Relaxed structures: InSn

In InSn, every In atom was replaced by Al, Ge or Ag. Each began in the structure of InSn, and the atoms and the lattice relaxed within its symmetry.

InSn (P3m1), relaxed in r2SCAN (VASP):
{"group": "P3m1", "cell": {"a": 3.298, "c": 11.434}, "sites": [["In", "1a", 0, 0, 0.4998], ["In", "1c", "2/3", "1/3", 0.7505], ["Sn", "1a", 0, 0, 0.9973], ["Sn", "1b", "1/3", "2/3", 0.2524]]}

InSn (P3m1), relaxed in PBEsol (GPAW):
{"group": "P3m1", "cell": {"a": 3.262, "c": 11.232}, "sites": [["In", "1a", 0, 0, 0.5005], ["In", "1c", "2/3", "1/3", 0.7498], ["Sn", "1a", 0, 0, 0.9974], ["Sn", "1b", "1/3", "2/3", 0.2524]]}

InSn (P3m1), relaxed in PBE (Quantum ESPRESSO):
{"group": "P3m1", "cell": {"a": 3.342, "c": 11.545}, "sites": [["In", "1a", 0, 0, 0.4993], ["In", "1c", "2/3", "1/3", 0.7515], ["Sn", "1a", 0, 0, 0.9991], ["Sn", "1b", "1/3", "2/3", 0.2502]]}

InSn (P3m1), relaxed in rSCAN (GPAW):
{"group": "P3m1", "cell": {"a": 3.296, "c": 11.403}, "sites": [["In", "1a", 0, 0, 0.5003], ["In", "1c", "2/3", "1/3", 0.7498], ["Sn", "1a", 0, 0, 0.9971], ["Sn", "1b", "1/3", "2/3", 0.2528]]}

InSn (P3m1), relaxed in LDA (CP2K):
{"group": "P3m1", "cell": {"a": 3.243, "c": 11.19}, "sites": [["In", "1a", 0, 0, 0.5009], ["In", "1c", "2/3", "1/3", 0.7495], ["Sn", "1a", 0, 0, 0.9972], ["Sn", "1b", "1/3", "2/3", 0.2525]]}

AlSn (P3m1), unstable to distortion according to a learned potential, relaxed in r2SCAN (VASP):
{"group": "P3m1", "cell": {"a": 3.211, "c": 10.005}, "sites": [["Al", "1a", 0, 0, 0.5216], ["Al", "1c", "2/3", "1/3", 0.7272], ["Sn", "1a", 0, 0, 0.9682], ["Sn", "1b", "1/3", "2/3", 0.283]]}

AlSn (P3m1), unstable to distortion according to a learned potential, relaxed in PBEsol (GPAW):
{"group": "P3m1", "cell": {"a": 3.205, "c": 9.845}, "sites": [["Al", "1a", 0, 0, 0.5189], ["Al", "1c", "2/3", "1/3", 0.7304], ["Sn", "1a", 0, 0, 0.977], ["Sn", "1b", "1/3", "2/3", 0.2737]]}

AlSn (P3m1), unstable to distortion according to a learned potential, relaxed in PBE (Quantum ESPRESSO):
{"group": "P3m1", "cell": {"a": 3.261, "c": 9.985}, "sites": [["Al", "1a", 0, 0, 0.5212], ["Al", "1c", "2/3", "1/3", 0.728], ["Sn", "1a", 0, 0, 0.9736], ["Sn", "1b", "1/3", "2/3", 0.2772]]}

AlSn (P3m1), unstable to distortion according to a learned potential, relaxed in rSCAN (GPAW):
{"group": "P3m1", "cell": {"a": 3.224, "c": 9.97}, "sites": [["Al", "1a", 0, 0, 0.5216], ["Al", "1c", "2/3", "1/3", 0.7269], ["Sn", "1a", 0, 0, 0.9694], ["Sn", "1b", "1/3", "2/3", 0.2821]]}

AlSn (P3m1), unstable to distortion according to a learned potential, relaxed in LDA (CP2K):
{"group": "P3m1", "cell": {"a": 3.186, "c": 9.763}, "sites": [["Al", "1a", 0, 0, 0.5199], ["Al", "1c", "2/3", "1/3", 0.7289], ["Sn", "1a", 0, 0, 0.975], ["Sn", "1b", "1/3", "2/3", 0.2762]]}

SnGe (P3m1), unstable to distortion according to a learned potential, relaxed in r2SCAN (VASP):
{"group": "P3m1", "cell": {"a": 3.321, "c": 9.947}, "sites": [["Ge", "1a", 0, 0, 0.5263], ["Ge", "1c", "2/3", "1/3", 0.7127], ["Sn", "1a", 0, 0, 0.9801], ["Sn", "1b", "1/3", "2/3", 0.2809]]}

SnGe (P3m1), unstable to distortion according to a learned potential, relaxed in PBEsol (GPAW):
{"group": "P3m1", "cell": {"a": 3.228, "c": 10.043}, "sites": [["Ge", "1a", 0, 0, 0.5191], ["Ge", "1c", "2/3", "1/3", 0.7263], ["Sn", "1a", 0, 0, 0.9827], ["Sn", "1b", "1/3", "2/3", 0.2719]]}

SnGe (P3m1), unstable to distortion according to a learned potential, relaxed in PBE (Quantum ESPRESSO):
{"group": "P3m1", "cell": {"a": 3.291, "c": 10.283}, "sites": [["Ge", "1a", 0, 0, 0.5202], ["Ge", "1c", "2/3", "1/3", 0.7247], ["Sn", "1a", 0, 0, 0.9821], ["Sn", "1b", "1/3", "2/3", 0.273]]}

SnGe (P3m1), unstable to distortion according to a learned potential, relaxed in rSCAN (GPAW):
{"group": "P3m1", "cell": {"a": 3.306, "c": 9.99}, "sites": [["Ge", "1a", 0, 0, 0.5251], ["Ge", "1c", "2/3", "1/3", 0.7152], ["Sn", "1a", 0, 0, 0.9796], ["Sn", "1b", "1/3", "2/3", 0.2801]]}

SnGe (P3m1), unstable to distortion according to a learned potential, relaxed in LDA (CP2K):
{"group": "P3m1", "cell": {"a": 3.216, "c": 10.0}, "sites": [["Ge", "1a", 0, 0, 0.5197], ["Ge", "1c", "2/3", "1/3", 0.7252], ["Sn", "1a", 0, 0, 0.9823], ["Sn", "1b", "1/3", "2/3", 0.2728]]}

AgSn (P3m1), unstable to distortion according to a learned potential, relaxed in r2SCAN (VASP):
{"group": "P3m1", "cell": {"a": 3.149, "c": 10.369}, "sites": [["Ag", "1a", 0, 0, 0.5188], ["Ag", "1c", "2/3", "1/3", 0.7326], ["Sn", "1a", 0, 0, 0.9692], ["Sn", "1b", "1/3", "2/3", 0.2795]]}

AgSn (P3m1), unstable to distortion according to a learned potential, relaxed in PBEsol (GPAW):
{"group": "P3m1", "cell": {"a": 3.149, "c": 9.942}, "sites": [["Ag", "1a", 0, 0, 0.5169], ["Ag", "1c", "2/3", "1/3", 0.7345], ["Sn", "1a", 0, 0, 0.9719], ["Sn", "1b", "1/3", "2/3", 0.2767]]}

AgSn (P3m1), unstable to distortion according to a learned potential, relaxed in PBE (Quantum ESPRESSO) (doubtful: it relaxed to a cell whose proportions differ from the given one's by over 8%):
{"group": "P3m1", "cell": {"a": 3.272, "c": 9.875}, "sites": [["Ag", "1a", 0, 0, 0.5161], ["Ag", "1c", "2/3", "1/3", 0.7358], ["Sn", "1a", 0, 0, 0.976], ["Sn", "1b", "1/3", "2/3", 0.272]]}

AgSn (P3m1), unstable to distortion according to a learned potential, relaxed in rSCAN (GPAW):
{"group": "P3m1", "cell": {"a": 3.15, "c": 10.345}, "sites": [["Ag", "1a", 0, 0, 0.5186], ["Ag", "1c", "2/3", "1/3", 0.7327], ["Sn", "1a", 0, 0, 0.9694], ["Sn", "1b", "1/3", "2/3", 0.2793]]}

AgSn (P3m1), unstable to distortion according to a learned potential, relaxed in LDA (CP2K):
{"group": "P3m1", "cell": {"a": 3.093, "c": 10.087}, "sites": [["Ag", "1a", 0, 0, 0.5179], ["Ag", "1c", "2/3", "1/3", 0.7332], ["Sn", "1a", 0, 0, 0.9704], ["Sn", "1b", "1/3", "2/3", 0.2785]]}

SnGe (P3m1), held on the lattice of InSn, relaxed in r2SCAN (VASP):
{"group": "P3m1", "cell": {"a": 3.297, "c": 11.431}, "sites": [["Ge", "1a", 0, 0, 0.5395], ["Ge", "1c", "2/3", "1/3", 0.7045], ["Sn", "1a", 0, 0, 0.9233], ["Sn", "1b", "1/3", "2/3", 0.3327]]}

SnGe (P3m1), held on the lattice of InSn, relaxed in PBEsol (GPAW):
{"group": "P3m1", "cell": {"a": 3.262, "c": 11.228}, "sites": [["Ge", "1a", 0, 0, 0.5261], ["Ge", "1c", "2/3", "1/3", 0.7184], ["Sn", "1a", 0, 0, 0.9506], ["Sn", "1b", "1/3", "2/3", 0.3049]]}

SnGe (P3m1), held on the lattice of InSn, relaxed in PBE (Quantum ESPRESSO):
{"group": "P3m1", "cell": {"a": 3.342, "c": 11.552}, "sites": [["Ge", "1a", 0, 0, 0.5315], ["Ge", "1c", "2/3", "1/3", 0.714], ["Sn", "1a", 0, 0, 0.9335], ["Sn", "1b", "1/3", "2/3", 0.321]]}

SnGe (P3m1), held on the lattice of InSn, relaxed in rSCAN (GPAW):
{"group": "P3m1", "cell": {"a": 3.296, "c": 11.404}, "sites": [["Ge", "1a", 0, 0, 0.5389], ["Ge", "1c", "2/3", "1/3", 0.7053], ["Sn", "1a", 0, 0, 0.924], ["Sn", "1b", "1/3", "2/3", 0.3318]]}

SnGe (P3m1), held on the lattice of InSn, relaxed in LDA (CP2K):
{"group": "P3m1", "cell": {"a": 3.243, "c": 11.19}, "sites": [["Ge", "1a", 0, 0, 0.5263], ["Ge", "1c", "2/3", "1/3", 0.7177], ["Sn", "1a", 0, 0, 0.9504], ["Sn", "1b", "1/3", "2/3", 0.3056]]}
